Relaxed structures: Ga2AlN3

A uniaxial stress strained Ga2AlN3 along [100]. Positive strain is tensile. Indices refer to the conventional cell of the ordered crystal (Immm). On the cubic axes of the simpler crystal in which Al and Ga aren't told apart, [100] is of the type <110>. The atoms and the rest of the lattice relaxed, so that the only stress is the imposed one.

Ga2AlN3 (Immm), -1% uniaxial strain along [100], relaxed in PBEsol (VASP):
{"group": "Immm", "cell": {"a": 2.918, "b": 4.187, "c": 8.836}, "sites": [["Al", "2c", 0, 0, 0.5], ["Ga", "4i", 0, 0, 0.167], ["N", "2b", 0, 0.5, 0.5], ["N", "4j", 0, 0.5, 0.161]]}

Ga2AlN3 (Immm), -2% uniaxial strain along [100], relaxed in PBEsol (VASP):
{"group": "Immm", "cell": {"a": 2.888, "b": 4.209, "c": 8.828}, "sites": [["Al", "2c", 0, 0, 0.5], ["Ga", "4i", 0, 0, 0.1671], ["N", "2b", 0, 0.5, 0.5], ["N", "4j", 0, 0.5, 0.161]]}

Ga2AlN3 (Immm), -3% uniaxial strain along [100], relaxed in PBEsol (VASP):
{"group": "Immm", "cell": {"a": 2.859, "b": 4.23, "c": 8.822}, "sites": [["Al", "2c", 0, 0, 0.5], ["Ga", "4i", 0, 0, 0.1672], ["N", "2b", 0, 0.5, 0.5], ["N", "4j", 0, 0.5, 0.161]]}

Ga2AlN3 (Immm), -3% uniaxial strain along [100], other dimensions held, relaxed in PBEsol (VASP):
{"group": "Immm", "cell": {"a": 2.859, "b": 4.166, "c": 8.844}, "sites": [["Al", "2c", 0, 0, 0.5], ["Ga", "4i", 0, 0, 0.167], ["N", "2b", 0, 0.5, 0.5], ["N", "4j", 0, 0.5, 0.1609]]}
